Computed properties of Ba2Ag3In (Cm)

The starting structure is a calculated one from the Alexandria database (agm005818810).

Method
We optimised the atoms and lattice with plane-wave r2SCAN in our DFT code, keeping the symmetry. For comparison we relaxed it with PBEsol (our DFT code).

Computing times, on virtual CPUs of a shared AMD EPYC server
Method | k-points | One run
r2SCAN (our DFT code) | 9×9×7 | 4 min on 1 CPU
PBEsol (our DFT code) | 9×9×7 | 3.3 min on 1 CPU
OFR2 (VASP) | 9×9×7 | not given
r2SCAN+D3(BJ) (our DFT code) | 9×9×7 | 3.4 min on 2 CPUs
HSE06 (our DFT code) | 7×7×6 | 97 s on 8 CPUs
One run is the wall time to compute the 6-atom cell from scratch, at fixed geometry with those k-points, plus any analysis of its bands, orbitals and charges, which differs between methods.

The plasma energy is the unscreened one, from the bands' slopes on the Fermi surface, which was sampled on a fine grid of its own, and not on the k-mesh. It is not the plasmon's energy, which is shifted by transitions between bands. Among metals that have been measured, Drude fits to optical data mostly come within 10% of such values for simple and noble metals. They are up to about 40% lower for transition metals and their compounds, and lower still for strongly correlated ones. The mean over directions is a root mean square. The resistivity is only the part that phonons cause in a perfect, ordered crystal, by the Boltzmann equation with harmonic phonons and no thermal expansion. In tests, half of 74 compounds measured 1.1 to 2 times r2SCAN's value, or 1.2 to 2.1 times PBEsol's, in part from their defects. A quarter measured more, carbides often several times as much, and a few about a third less than was computed. The mean over directions is the inverse of the mean conductivity, and is near a polycrystal's value.

Structure
data_Ba2Ag3In
_symmetry_space_group_name_H-M 'Cm'
_symmetry_Int_Tables_number 8
_cell_length_a 11.447
_cell_length_b 5.087
_cell_length_c 8.228
_cell_angle_alpha 90
_cell_angle_beta 132.97
_cell_angle_gamma 90
loop_
_atom_site_label
_atom_site_fract_x
_atom_site_fract_y
_atom_site_fract_z
Ag1 0.6134 0 0.8028
Ag2 0.6118 0 0.4239
Ag3 0.2904 0 0.9718
In1 0.279 0 0.5994
Ba1 0.0014 0 0.0005
Ba2 0.8964 0 0.3977

Properties
Property | r2SCAN | PBEsol
Formation energy (eV/atom) | −0.330 | −0.293
Volume per atom (Å³) | 29.21 | 27.61
Resistivity from phonons at 300 K (mean over directions), in μΩ cm | 71.0 | 53.6
Drude plasma energy (mean over directions), in eV | 2.16 | 2.65

It has no band gap in r2SCAN. It has none in HSE06 either.

Stability
At 0 K, r2SCAN finds no imaginary vibration in a supercell of 48 atoms.